Trigonal BaCaCuAl from first principles

This crystal was modelled from BaCaCuGa (R3m) by replacing Ga by Al.

Method
Our DFT code relaxed the cell in r2SCAN, with our DFT code's soft PAW datasets, plane waves to 500 eV, Gaussian smearing of 0.1 eV. A copy was also relaxed with the hybrid HSE06 (our DFT code).

Computing times, on virtual CPUs of a shared Intel Xeon server
Method | k-points | One run
r2SCAN (our DFT code) | 10×10×10 | 3.8 min on 1 CPU
r2SCAN+rVV10 (our DFT code) | 10×10×10 | 2.1 min on 1 CPU
HSE06 (our DFT code) | 8×8×8 | 3.2 min on 8 CPUs
One run is the wall time to compute the 4-atom cell from scratch, at fixed geometry with those k-points, plus any analysis of its bands, orbitals and charges, which differs between methods.

The plasma energy is the unscreened one, from the bands' slopes on the Fermi surface, which was sampled on a fine grid of its own, and not on the k-mesh. It is not the plasmon's energy, which is shifted by transitions between bands. Among metals that have been measured, Drude fits to optical data mostly come within 10% of such values for simple and noble metals. They are up to about 40% lower for transition metals and their compounds, and lower still for strongly correlated ones. The mean over directions is a root mean square. The resistivity is only the part that phonons cause in a perfect, ordered crystal, by the Boltzmann equation with harmonic phonons and no thermal expansion. In tests, half of 74 compounds measured 1.1 to 2 times r2SCAN's value, or 1.2 to 2.1 times PBEsol's, in part from their defects. A quarter measured more, carbides often several times as much, and a few about a third less than was computed. The mean over directions is the inverse of the mean conductivity, and is near a polycrystal's value. HSE06 tends to make a metal's bands too wide and its moments too large, so a GGA is often nearer to measurement.

Structure
The crystal is trigonal (R3m). Its primitive cell in extended XYZ format, in Å:
4
Lattice="2.206 3.8209 0 -2.206 3.8209 0 0 -2.5473 7.9974" pbc="T T T"
Ca 0 5.095 3.86
Cu 0 0 5.65
Al 0 2.547 5.686
Ba 0 5.095 7.989

Properties
Formation energy (eV/atom): r2SCAN gives −0.133, HSE06 gives −0.120
Volume per atom (Å³): r2SCAN gives 33.70, HSE06 gives 34.45
Resistivity from phonons at 300 K (mean over directions), in μΩ cm: r2SCAN gives 68.2
Drude plasma energy (mean over directions), in eV: r2SCAN gives 2.94

It has no band gap in r2SCAN. It has none in HSE06 either. SOGGA11 in the program VASP disagrees on the volume per atom, giving 38.80 Å³.

Stability
At 0 K, r2SCAN finds no imaginary vibration in a supercell of 256 atoms.